V2WTa2C5 (R-3m)

V2WTa2C5 was derived from V2WNb2C5 (R-3m; itself made from Nb4WC5 by substitution) by replacing Nb by Ta.

How was it computed?
Structure relaxed by PBEsol in the program VASP. Relaxed separately: the machine-learned potential MACE-MPA-0 and PBE (Quantum ESPRESSO).

Computing times, on virtual CPUs of a shared server
Method | k-points | One run
PBEsol (VASP) | 11×11×11 | not given
PBE (Quantum ESPRESSO) | 11×11×11 | 2.4 min on 16 CPUs
r2SCAN+rVV10 (VASP) | 11×11×11 | not given
MACE-MPA-0 | n/a | under 1 s on 1 CPU
One run is the wall time to compute the 10-atom cell from scratch, at fixed geometry with those k-points, plus any analysis of its bands, orbitals and charges, which differs between methods.

A machine-learned potential finds that this structure, once disturbed, distorts and gains at least 6 meV per atom. The density of states is a broadened average over interpolated bands, and can be 20% or more from the value at the Fermi level itself. The formation energy's elemental references include diamond-cubic C.

What does the calculation predict?
Property | PBEsol | MACE-MPA-0 | PBE
Formation energy (eV/atom) | −0.407 | −0.377 | n/a
Volume per atom (Å³) | 9.98 | 10.18 | 10.22
Bulk modulus (GPa) | n/a | 346 | n/a
Density of states at E_F (states/eV per atom) | 0.50 | n/a | 0.52

It has no band gap in PBEsol.

What is known of its stability?
At 0 K, MACE-MPA-0 finds it unstable, with imaginary vibration at the zone centre (down to 32i cm⁻¹).

Where are the atoms?
data_V2WTa2C5
_symmetry_space_group_name_H-M 'R-3m'
_symmetry_Int_Tables_number 166
_cell_length_a 3.054
_cell_length_b 3.054
_cell_length_c 37.078
_cell_angle_alpha 90
_cell_angle_beta 90
_cell_angle_gamma 120
loop_
_atom_site_label
_atom_site_fract_x
_atom_site_fract_y
_atom_site_fract_z
C1 0 0 0.3956
C2 0 0 0
C3 0 0 0.2009
V1 0 0 0.3025
Ta1 0 0 0.0969
W1 0 0 0.5